Computed properties of SrMgGa3 (I-4m2)

SrMgGa3 was derived from SrMgAl3 (I-4m2) by replacing Al by Ga.

r2SCAN: meta-GGA DFT (our DFT code), gave the structure
HSE06: hybrid DFT (our DFT code), relaxed for itself
PBEsol: plane-wave DFT (our DFT code), relaxed for itself
SevenNet-0: machine-learned potential, relaxed for itself

Computing times, on virtual CPUs of a shared AMD EPYC server
Method | k-points | One run
r2SCAN (our DFT code) | 9×9×9 | 47 s on 1 CPU
PBEsol (our DFT code) | 9×9×9 | 34 s on 1 CPU
revTPSS (VASP) | 9×9×9 | not given
HSE12 (our DFT code) | 7×7×7 | 41 s on 4 CPUs
HSE06 (our DFT code) | 7×7×7 | 39 s on 4 CPUs
SevenNet-0 | n/a | under 1 s on 1 CPU
One run is the wall time to compute the 5-atom cell from scratch, at fixed geometry with those k-points, plus any analysis of its bands, orbitals and charges, which differs between methods.

HSE06 tends to make a metal's bands too wide and its moments too large, so a GGA is often nearer to measurement. The density of states is a broadened average over interpolated bands, and can be 20% or more from the value at the Fermi level itself.

Tetragonal, I-4m2 (No. 119), with a = 4.383 Å, c = 11.438 Å
Mg 2d (1/2, 0, 1/4)
Ga 2c (0, 1/2, 1/4), 4e (0, 0, 0.3893)
Sr 2a (0, 0, 0)

Property | r2SCAN | HSE06 | PBEsol | SevenNet-0
Formation energy (eV/atom) | −0.462 | −0.422 | −0.420 | −0.391
Volume per atom (Å³) | 21.97 | 22.29 | 21.55 | 22.58
Bulk modulus (GPa) | n/a | 49 | 50 | 39
Density of states at E_F (states/eV per atom) | 0.25 | 0.22 | 0.26 | n/a
Shear modulus (GPa) | n/a | 39 | 38 | 11
Debye temperature from elasticity (K) | n/a | 335 | 327 | 179
Highest phonon at Γ (cm⁻¹) | 251 | 245 | 248 | 191

It has no band gap in r2SCAN, and the states at the Fermi level are mainly Ga p. It has none in HSE12 or HSE06 either.

At 0 K, r2SCAN finds no imaginary vibration at the zone centre.